Relaxed structures: NbMo7

In NbMo7, one Nb atom in 4 was replaced by Sc, Zr or Ta. All runs used one cell of 32 atoms, in which the atoms and the lattice relaxed.

NbMo7 (R-3m), relaxed in HSE06:
{"group": "R-3m", "cell": {"a": 8.91, "c": 10.923}, "sites": [["Mo", "6c", 0, 0, 0.3765], ["Mo", "18h", 0.0016, 0.5008, 0.3746], ["Mo", "18h", 0.0018, 0.5009, 0.1245], ["Nb", "6c", 0, 0, 0.1268]]}

NbMo7 (R-3m), relaxed in HISS:
{"group": "R-3m", "cell": {"a": 8.895, "c": 10.912}, "sites": [["Mo", "6c", 0, 0, 0.3767], ["Mo", "18h", 0.0018, 0.5009, 0.3746], ["Mo", "18h", 0.002, 0.501, 0.1244], ["Nb", "6c", 0, 0, 0.127]]}

Sc substituting for Nb in NbMo7 (R-3m), 1 in 4, relaxed in r2SCAN:
{"group": "R3m", "cell": {"a": 8.958, "c": 21.972}, "sites": [["Mo", "3a", 0, 0, 0.1885], ["Mo", "3a", 0, 0, 0.3123], ["Mo", "3a", 0, 0, 0.6883], ["Mo", "3a", 0, 0, 0.81], ["Mo", "9b", 0.0001, 0.5, 0.8125], ["Mo", "9b", 0.0015, 0.5007, 0.4378], ["Mo", "9b", 0.0017, 0.5008, 0.9378], ["Mo", "9b", 0.0054, 0.5027, 0.3132], ["Mo", "9b", 0.1668, 0.3336, 0.3957], ["Mo", "9b", 0.167, 0.3341, 0.0205], ["Mo", "9b", 0.1678, 0.3355, 0.521], ["Mo", "9b", 0.1695, 0.339, 0.8951], ["Nb", "3a", 0, 0, 0.0645], ["Nb", "3a", 0, 0, 0.4367], ["Nb", "3a", 0, 0, 0.5629], ["Sc", "3a", 0, 0, 0.9364]]}

Sc substituting for Nb in NbMo7 (R-3m), 1 in 4, relaxed in PBEsol:
{"group": "R3m", "cell": {"a": 8.898, "c": 21.817}, "sites": [["Mo", "3a", 0, 0, 0.1883], ["Mo", "3a", 0, 0, 0.3123], ["Mo", "3a", 0, 0, 0.6882], ["Mo", "3a", 0, 0, 0.8102], ["Mo", "9b", 0.0001, 0.5, 0.8125], ["Mo", "9b", 0.0013, 0.5007, 0.4378], ["Mo", "9b", 0.0016, 0.5008, 0.9378], ["Mo", "9b", 0.0049, 0.5025, 0.3131], ["Mo", "9b", 0.1668, 0.3336, 0.3957], ["Mo", "9b", 0.167, 0.334, 0.0205], ["Mo", "9b", 0.1677, 0.3354, 0.521], ["Mo", "9b", 0.1692, 0.3385, 0.8951], ["Nb", "3a", 0, 0, 0.0643], ["Nb", "3a", 0, 0, 0.4368], ["Nb", "3a", 0, 0, 0.5628], ["Sc", "3a", 0, 0, 0.9365]]}

Sc substituting for Nb in NbMo7 (R-3m), 1 in 4, relaxed in HSE06:
{"group": "R3m", "cell": {"a": 8.91, "c": 21.889}, "sites": [["Mo", "3a", 0, 0, 0.1886], ["Mo", "3a", 0, 0, 0.3122], ["Mo", "3a", 0, 0, 0.6884], ["Mo", "3a", 0, 0, 0.8097], ["Mo", "9b", 0.0016, 0.5008, 0.4379], ["Mo", "9b", 0.0018, 0.5009, 0.9379], ["Mo", "9b", 0.0059, 0.503, 0.3133], ["Mo", "9b", 0.1667, 0.3334, 0.1458], ["Mo", "9b", 0.1668, 0.3335, 0.3956], ["Mo", "9b", 0.1671, 0.3342, 0.0204], ["Mo", "9b", 0.1677, 0.3355, 0.521], ["Mo", "9b", 0.1698, 0.3396, 0.895], ["Nb", "3a", 0, 0, 0.0647], ["Nb", "3a", 0, 0, 0.4366], ["Nb", "3a", 0, 0, 0.5629], ["Sc", "3a", 0, 0, 0.9363]]}

Sc substituting for Nb in NbMo7 (R-3m), 1 in 4, relaxed in HISS:
{"group": "R3m", "cell": {"a": 8.894, "c": 21.875}, "sites": [["Mo", "3a", 0, 0, 0.1888], ["Mo", "3a", 0, 0, 0.3121], ["Mo", "3a", 0, 0, 0.6885], ["Mo", "3a", 0, 0, 0.8096], ["Mo", "9b", 0.0001, 0.5001, 0.8125], ["Mo", "9b", 0.0017, 0.5008, 0.4379], ["Mo", "9b", 0.0019, 0.501, 0.938], ["Mo", "9b", 0.0061, 0.5031, 0.3133], ["Mo", "9b", 0.1668, 0.3337, 0.3956], ["Mo", "9b", 0.1672, 0.3343, 0.0204], ["Mo", "9b", 0.1679, 0.3357, 0.5209], ["Mo", "9b", 0.1699, 0.3398, 0.8949], ["Nb", "3a", 0, 0, 0.0647], ["Nb", "3a", 0, 0, 0.4365], ["Nb", "3a", 0, 0, 0.563], ["Sc", "3a", 0, 0, 0.9362]]}

Zr substituting for Nb in NbMo7 (R-3m), 1 in 4, relaxed in r2SCAN:
{"group": "R3m", "cell": {"a": 8.969, "c": 21.997}, "sites": [["Mo", "3a", 0, 0, 0.1898], ["Mo", "3a", 0, 0, 0.3118], ["Mo", "3a", 0, 0, 0.6878], ["Mo", "3a", 0, 0, 0.8117], ["Mo", "9b", 0.0004, 0.5002, 0.8129], ["Mo", "9b", 0.0006, 0.5003, 0.9376], ["Mo", "9b", 0.0024, 0.5012, 0.3124], ["Mo", "9b", 0.0055, 0.5028, 0.4382], ["Mo", "9b", 0.1668, 0.3336, 0.5208], ["Mo", "9b", 0.1675, 0.335, 0.8956], ["Mo", "9b", 0.1675, 0.335, 0.3956], ["Mo", "9b", 0.1693, 0.3387, 0.0201], ["Nb", "3a", 0, 0, 0.4371], ["Nb", "3a", 0, 0, 0.5633], ["Nb", "3a", 0, 0, 0.9354], ["Zr", "3a", 0, 0, 0.0634]]}

Zr substituting for Nb in NbMo7 (R-3m), 1 in 4, relaxed in PBEsol:
{"group": "R3m", "cell": {"a": 8.909, "c": 21.841}, "sites": [["Mo", "3a", 0, 0, 0.1882], ["Mo", "3a", 0, 0, 0.3122], ["Mo", "3a", 0, 0, 0.6881], ["Mo", "3a", 0, 0, 0.8104], ["Mo", "9b", 0.0003, 0.5002, 0.8125], ["Mo", "9b", 0.0014, 0.5007, 0.4377], ["Mo", "9b", 0.0015, 0.5007, 0.9377], ["Mo", "9b", 0.0049, 0.5024, 0.3132], ["Mo", "9b", 0.1668, 0.3337, 0.5204], ["Mo", "9b", 0.1669, 0.3339, 0.3957], ["Mo", "9b", 0.1678, 0.3356, 0.0209], ["Mo", "9b", 0.1692, 0.3383, 0.8952], ["Nb", "3a", 0, 0, 0.0644], ["Nb", "3a", 0, 0, 0.4368], ["Nb", "3a", 0, 0, 0.5629], ["Zr", "3a", 0, 0, 0.9367]]}

Zr substituting for Nb in NbMo7 (R-3m), 1 in 4, relaxed in HSE06:
{"group": "R3m", "cell": {"a": 8.923, "c": 21.896}, "sites": [["Mo", "3a", 0, 0, 0.1884], ["Mo", "3a", 0, 0, 0.3122], ["Mo", "3a", 0, 0, 0.6882], ["Mo", "3a", 0, 0, 0.8101], ["Mo", "9b", 0.0003, 0.5001, 0.8125], ["Mo", "9b", 0.0018, 0.5009, 0.9378], ["Mo", "9b", 0.0018, 0.5009, 0.4378], ["Mo", "9b", 0.0057, 0.5028, 0.3132], ["Mo", "9b", 0.1669, 0.3338, 0.5204], ["Mo", "9b", 0.167, 0.334, 0.3957], ["Mo", "9b", 0.168, 0.3359, 0.0209], ["Mo", "9b", 0.1696, 0.3392, 0.895], ["Nb", "3a", 0, 0, 0.0648], ["Nb", "3a", 0, 0, 0.4366], ["Nb", "3a", 0, 0, 0.563], ["Zr", "3a", 0, 0, 0.9366]]}

Zr substituting for Nb in NbMo7 (R-3m), 1 in 4, relaxed in HISS:
{"group": "R3m", "cell": {"a": 8.907, "c": 21.888}, "sites": [["Mo", "3a", 0, 0, 0.1901], ["Mo", "3a", 0, 0, 0.3116], ["Mo", "3a", 0, 0, 0.6879], ["Mo", "3a", 0, 0, 0.8114], ["Mo", "9b", 0.0008, 0.5004, 0.8129], ["Mo", "9b", 0.0008, 0.5004, 0.9377], ["Mo", "9b", 0.0027, 0.5014, 0.3125], ["Mo", "9b", 0.0062, 0.5031, 0.4384], ["Mo", "9b", 0.1669, 0.3338, 0.5208], ["Mo", "9b", 0.1677, 0.3353, 0.3955], ["Mo", "9b", 0.1677, 0.3353, 0.8955], ["Mo", "9b", 0.1697, 0.3393, 0.0201], ["Nb", "3a", 0, 0, 0.4369], ["Nb", "3a", 0, 0, 0.5635], ["Nb", "3a", 0, 0, 0.9351], ["Zr", "3a", 0, 0, 0.0635]]}

Ta substituting for Nb in NbMo7 (R-3m), 1 in 4, relaxed in r2SCAN:
{"group": "R3m", "cell": {"a": 8.954, "c": 21.959}, "sites": [["Mo", "3a", 0, 0, 0.1884], ["Mo", "3a", 0, 0, 0.3118], ["Mo", "3a", 0, 0, 0.6881], ["Mo", "3a", 0, 0, 0.8118], ["Mo", "9b", 0.0008, 0.5004, 0.3128], ["Mo", "9b", 0.0015, 0.5008, 0.9377], ["Mo", "9b", 0.0018, 0.5009, 0.8126], ["Mo", "9b", 0.002, 0.501, 0.4378], ["Mo", "9b", 0.1673, 0.3346, 0.5207], ["Mo", "9b", 0.1675, 0.335, 0.8956], ["Mo", "9b", 0.1675, 0.335, 0.3956], ["Mo", "9b", 0.1675, 0.335, 0.0206], ["Nb", "3a", 0, 0, 0.4367], ["Nb", "3a", 0, 0, 0.5633], ["Nb", "3a", 0, 0, 0.9364], ["Ta", "3a", 0, 0, 0.0634]]}

Ta substituting for Nb in NbMo7 (R-3m), 1 in 4, relaxed in PBEsol:
{"group": "R3m", "cell": {"a": 8.894, "c": 21.804}, "sites": [["Mo", "3a", 0, 0, 0.1884], ["Mo", "3a", 0, 0, 0.3119], ["Mo", "3a", 0, 0, 0.6881], ["Mo", "3a", 0, 0, 0.8118], ["Mo", "9b", 0.0008, 0.5004, 0.3128], ["Mo", "9b", 0.0013, 0.5007, 0.9377], ["Mo", "9b", 0.0016, 0.5008, 0.8126], ["Mo", "9b", 0.0019, 0.501, 0.4378], ["Mo", "9b", 0.1672, 0.3344, 0.5207], ["Mo", "9b", 0.1674, 0.3348, 0.8956], ["Mo", "9b", 0.1674, 0.3348, 0.3956], ["Mo", "9b", 0.1675, 0.335, 0.0206], ["Nb", "3a", 0, 0, 0.4368], ["Nb", "3a", 0, 0, 0.5633], ["Nb", "3a", 0, 0, 0.9364], ["Ta", "3a", 0, 0, 0.0634]]}

Ta substituting for Nb in NbMo7 (R-3m), 1 in 4, relaxed in HSE06:
{"group": "R3m", "cell": {"a": 8.911, "c": 21.853}, "sites": [["Mo", "3a", 0, 0, 0.1886], ["Mo", "3a", 0, 0, 0.3118], ["Mo", "3a", 0, 0, 0.6882], ["Mo", "3a", 0, 0, 0.8117], ["Mo", "9b", 0.0011, 0.5005, 0.3128], ["Mo", "9b", 0.0016, 0.5008, 0.9378], ["Mo", "9b", 0.0019, 0.5009, 0.8126], ["Mo", "9b", 0.0024, 0.5012, 0.4379], ["Mo", "9b", 0.1673, 0.3347, 0.5207], ["Mo", "9b", 0.1676, 0.3351, 0.8956], ["Mo", "9b", 0.1676, 0.3351, 0.3956], ["Mo", "9b", 0.1677, 0.3355, 0.0206], ["Nb", "3a", 0, 0, 0.4367], ["Nb", "3a", 0, 0, 0.5634], ["Nb", "3a", 0, 0, 0.9362], ["Ta", "3a", 0, 0, 0.0635]]}

Ta substituting for Nb in NbMo7 (R-3m), 1 in 4, relaxed in HISS:
{"group": "R3m", "cell": {"a": 8.893, "c": 21.844}, "sites": [["Mo", "3a", 0, 0, 0.1884], ["Mo", "3a", 0, 0, 0.3117], ["Mo", "3a", 0, 0, 0.6884], ["Mo", "3a", 0, 0, 0.8113], ["Mo", "9b", 0.0015, 0.5008, 0.8127], ["Mo", "9b", 0.002, 0.501, 0.4378], ["Mo", "9b", 0.002, 0.501, 0.9378], ["Mo", "9b", 0.0023, 0.5012, 0.3128], ["Mo", "9b", 0.1673, 0.3346, 0.0205], ["Mo", "9b", 0.1676, 0.3352, 0.3955], ["Mo", "9b", 0.1677, 0.3355, 0.5207], ["Mo", "9b", 0.168, 0.336, 0.8954], ["Nb", "3a", 0, 0, 0.0639], ["Nb", "3a", 0, 0, 0.4365], ["Nb", "3a", 0, 0, 0.5634], ["Ta", "3a", 0, 0, 0.9364]]}
